Relaxed structures: Cs2GeCl3I3

A uniaxial stress strained Cs2GeCl3I3 along [0001]. Positive strain is tensile. Indices refer to the conventional cell of the ordered crystal (R3m). The atoms and the rest of the lattice relaxed, so that the only stress is the imposed one.

Cs2GeCl3I3 (R3m), -0.75% uniaxial strain along [0001], relaxed in PBEsol (GPAW):
{"group": "R3m", "cell": {"a": 7.839, "c": 18.467}, "sites": [["Cl", "9b", 0.0535, 0.5267, 0.7444], ["Cs", "3a", 0, 0, 0.2496], ["Cs", "3a", 0, 0, 0.7516], ["Ge", "3a", 0, 0, 0.0064], ["I", "9b", 0.1681, 0.3361, 0.5864]]}

Cs2GeCl3I3 (R3m), +0.75% uniaxial strain along [0001], relaxed in PBEsol (GPAW):
{"group": "R3m", "cell": {"a": 7.82, "c": 18.746}, "sites": [["Cl", "9b", 0.0528, 0.5264, 0.7436], ["Cs", "3a", 0, 0, 0.2468], ["Cs", "3a", 0, 0, 0.7526], ["Ge", "3a", 0, 0, 0.0067], ["I", "9b", 0.1678, 0.3357, 0.5877]]}

Cs2GeCl3I3 (R3m), +1.5% uniaxial strain along [0001], relaxed in PBEsol (GPAW):
{"group": "R3m", "cell": {"a": 7.811, "c": 18.886}, "sites": [["Cl", "9b", 0.0525, 0.5262, 0.7432], ["Cs", "3a", 0, 0, 0.2454], ["Cs", "3a", 0, 0, 0.753], ["Ge", "3a", 0, 0, 0.0068], ["I", "9b", 0.1678, 0.3355, 0.5884]]}

Cs2GeCl3I3 (R3m), +1.5% uniaxial strain along [0001], other dimensions held, relaxed in PBEsol (GPAW):
{"group": "R3m", "cell": {"a": 7.829, "c": 18.886}, "sites": [["Cl", "9b", 0.0531, 0.5266, 0.7432], ["Cs", "3a", 0, 0, 0.2452], ["Cs", "3a", 0, 0, 0.7529], ["Ge", "3a", 0, 0, 0.0068], ["I", "9b", 0.168, 0.336, 0.5885]]}
